Computed properties of TiMoNiCo5 (Pmm2)

This crystal was built from TiMoNiAl5 (Pmm2; itself made from TiMoAl6 by substitution) by replacing Al by Co.

The geometry is from r2SCAN (VASP, 450 eV cutoff) under symmetry constraints. Values from PBEsol (VASP) and the machine-learned potential PET-OMat-S follow a separate relaxation.

Computing times, on virtual CPUs of a shared Intel Xeon server
Method | k-points | One run
r2SCAN (VASP) | 11×11×5 | 8 min on 16 CPUs
PBEsol (VASP) | 11×11×5 | 2.8 min on 8 CPUs
PET-OMat-S | n/a | under 1 s on 1 CPU
One run is the wall time to compute the 8-atom cell from scratch, at fixed geometry with those k-points, plus any analysis of its bands, orbitals and charges, which differs between methods.

r2SCAN tends to overstate a metal's moments. The density of states is a broadened average over interpolated bands, and can be 20% or more from the value at the Fermi level itself. The spins were started parallel, and another order may lie lower.

The crystal is orthorhombic (Pmm2). Its primitive cell in POSCAR format:
TiMoNiCo5
1.0
3.5763 0 0
0 3.6217 0
0 0 7.1824
Co Ti Ni Mo
5 1 1 1
Direct
0.5 0.5 0.9995
0 0 0.4985
0.5 0 0.753
0.5 0 0.2483
0 0.5 0.7554
0.5 0.5 0.5022
0 0.5 0.2461
0 0 0.9969

Property | Method and value
Formation energy (eV/atom) | PBEsol gives −0.156, PET-OMat-S gives −0.121
Spin moment per atom (μB) | PBEsol gives 0.45
Volume per atom (Å³) | PBEsol gives 11.24, PET-OMat-S gives 11.70
Bulk modulus (GPa) | PET-OMat-S gives 191
Density of states at E_F (states/eV per atom) | PBEsol gives 0.93

At 0 K, PET-OMat-S finds no imaginary vibration in a supercell of 32 atoms.